Relaxed structures: HfZrTaSe6

Sheets with different numbers of (001) layers were taken from layered HfZrTaSe6, stacked as in the bulk. Indices refer to the conventional cell of the ordered crystal (Cm). Each sheet stands free in vacuum, and its atoms and in-plane lattice relaxed.

HfZrTaSe6 (Cm), relaxed in PBE+D3(BJ) (GPAW):
{"group": "Cm", "cell": {"a": 18.834, "b": 3.614, "c": 6.065, "beta": 90.01}, "sites": [["Hf", "2a", 0.0007, 0, 0.001], ["Se", "2a", 0.0589, 0.5, 0.2679], ["Se", "2a", 0.114, 0, 0.7364], ["Se", "2a", 0.2189, 0, 0.2664], ["Se", "2a", 0.2736, 0.5, 0.7283], ["Se", "2a", 0.3891, 0.5, 0.2697], ["Se", "2a", 0.4454, 0, 0.7313], ["Ta", "2a", 0.1674, 0.5, 0.0001], ["Zr", "2a", 0.3321, 0, 0.999]]}

A sheet of HfZrTaSe6 (Cm), 2 layers, relaxed in PBE+D3(BJ) (GPAW):
18
Lattice="9.6073 -0.0009 0 -0.6826 3.5576 0 0 0 22.3592" pbc="T T F"
Se 2.116 0.406 6.548
Se 8.25 1.583 6.499
Se 4.725 2.751 6.499
Hf 0.008 0.001 8.139
Zr 6.152 1.18 8.138
Ta 2.757 2.373 8.155
Se 4.054 0.778 9.762
Se 0.738 1.986 9.76
Se 6.87 3.162 9.775
Se 2.113 0.405 12.63
Se 8.257 1.584 12.603
Se 4.739 2.753 12.587
Hf 0.013 0.003 14.24
Zr 6.16 1.182 14.228
Ta 2.764 2.375 14.221
Se 4.053 0.778 15.841
Se 0.752 1.989 15.854
Se 6.873 3.163 15.878
